Relaxed structures: TiZrCN

In TiZrCN, one C atom in 7 was replaced by B, Si or P. All runs used one cell of 28 atoms, in which the atoms and the lattice relaxed.

B substituting for C in TiZrCN (R3m), 1 in 7, relaxed in r2SCAN (VASP):
{"group": "R3", "cell": {"a": 8.408, "c": 15.548}, "sites": [["B", "3a", 0, 0, 0.256], ["C", "9b", 0.0467, 0.2369, 0.9221], ["C", "9b", 0.1433, 0.7134, 0.2553], ["N", "3a", 0, 0, 0.7458], ["N", "9b", 0.0491, 0.2389, 0.4125], ["N", "9b", 0.143, 0.7153, 0.7453], ["Ti", "3a", 0, 0, 0.9982], ["Ti", "9b", 0.048, 0.2375, 0.665], ["Ti", "9b", 0.14, 0.7147, 0.9997], ["Zr", "3a", 0, 0, 0.5002], ["Zr", "9b", 0.0479, 0.2399, 0.166], ["Zr", "9b", 0.1428, 0.714, 0.5006]]}

B substituting for C in TiZrCN (R3m), 1 in 7, relaxed in PBEsol (VASP):
{"group": "R3", "cell": {"a": 8.342, "c": 15.416}, "sites": [["B", "3a", 0, 0, 0.7437], ["C", "9b", 0.0469, 0.8099, 0.4111], ["C", "9b", 0.143, 0.4295, 0.7443], ["N", "3a", 0, 0, 0.2546], ["N", "9b", 0.0485, 0.8096, 0.9217], ["N", "9b", 0.1435, 0.4278, 0.2546], ["Ti", "3a", 0, 0, 0.0014], ["Ti", "9b", 0.0482, 0.8058, 0.6663], ["Ti", "9b", 0.1437, 0.4292, 0.0013], ["Zr", "3a", 0, 0, 0.5], ["Zr", "9b", 0.0474, 0.8095, 0.1663], ["Zr", "9b", 0.1408, 0.4262, 0.5011]]}

Si substituting for C in TiZrCN (R3m), 1 in 7, relaxed in r2SCAN (VASP):
{"group": "R3", "cell": {"a": 8.51, "c": 15.658}, "sites": [["C", "9b", 0.0472, 0.2358, 0.9219], ["C", "9b", 0.1432, 0.7104, 0.2546], ["N", "3a", 0, 0, 0.7457], ["N", "9b", 0.0548, 0.2454, 0.4129], ["N", "9b", 0.146, 0.7193, 0.7461], ["Si", "3a", 0, 0, 0.2631], ["Ti", "3a", 0, 0, 0.9965], ["Ti", "9b", 0.0427, 0.2344, 0.6645], ["Ti", "9b", 0.1142, 0.714, 0.002], ["Zr", "3a", 0, 0, 0.4987], ["Zr", "9b", 0.0472, 0.2479, 0.1622], ["Zr", "9b", 0.1443, 0.7144, 0.5013]]}

Si substituting for C in TiZrCN (R3m), 1 in 7, relaxed in PBEsol (VASP):
{"group": "R3", "cell": {"a": 8.442, "c": 15.514}, "sites": [["C", "9b", 0.0473, 0.2361, 0.9221], ["C", "9b", 0.1431, 0.7106, 0.2548], ["N", "3a", 0, 0, 0.7453], ["N", "9b", 0.0542, 0.244, 0.4118], ["N", "9b", 0.1469, 0.7197, 0.746], ["Si", "3a", 0, 0, 0.2638], ["Ti", "3a", 0, 0, 0.9971], ["Ti", "9b", 0.0431, 0.2345, 0.6649], ["Ti", "9b", 0.1143, 0.7148, 0.0028], ["Zr", "3a", 0, 0, 0.4982], ["Zr", "9b", 0.0478, 0.2486, 0.1619], ["Zr", "9b", 0.1441, 0.7141, 0.5009]]}

P substituting for C in TiZrCN (R3m), 1 in 7, relaxed in r2SCAN (VASP):
{"group": "R3", "cell": {"a": 8.496, "c": 15.631}, "sites": [["C", "9b", 0.0444, 0.8094, 0.4122], ["C", "9b", 0.144, 0.4298, 0.7447], ["N", "3a", 0, 0, 0.2544], ["N", "9b", 0.0514, 0.812, 0.9203], ["N", "9b", 0.1428, 0.4223, 0.254], ["P", "3a", 0, 0, 0.738], ["Ti", "3a", 0, 0, 0.0032], ["Ti", "9b", 0.0464, 0.7823, 0.6651], ["Ti", "9b", 0.1416, 0.4314, 0.002], ["Zr", "3a", 0, 0, 0.5006], ["Zr", "9b", 0.0474, 0.8109, 0.1654], ["Zr", "9b", 0.1322, 0.4185, 0.5042]]}

P substituting for C in TiZrCN (R3m), 1 in 7, relaxed in PBEsol (VASP):
{"group": "R3", "cell": {"a": 8.427, "c": 15.493}, "sites": [["C", "9b", 0.0445, 0.8094, 0.412], ["C", "9b", 0.1438, 0.4297, 0.7445], ["N", "3a", 0, 0, 0.2548], ["N", "9b", 0.0519, 0.8128, 0.9205], ["N", "9b", 0.1435, 0.4234, 0.2549], ["P", "3a", 0, 0, 0.7375], ["Ti", "3a", 0, 0, 0.0025], ["Ti", "9b", 0.0474, 0.7831, 0.6645], ["Ti", "9b", 0.1417, 0.4313, 0.0015], ["Zr", "3a", 0, 0, 0.5013], ["Zr", "9b", 0.0472, 0.8107, 0.1658], ["Zr", "9b", 0.1328, 0.4186, 0.5043]]}
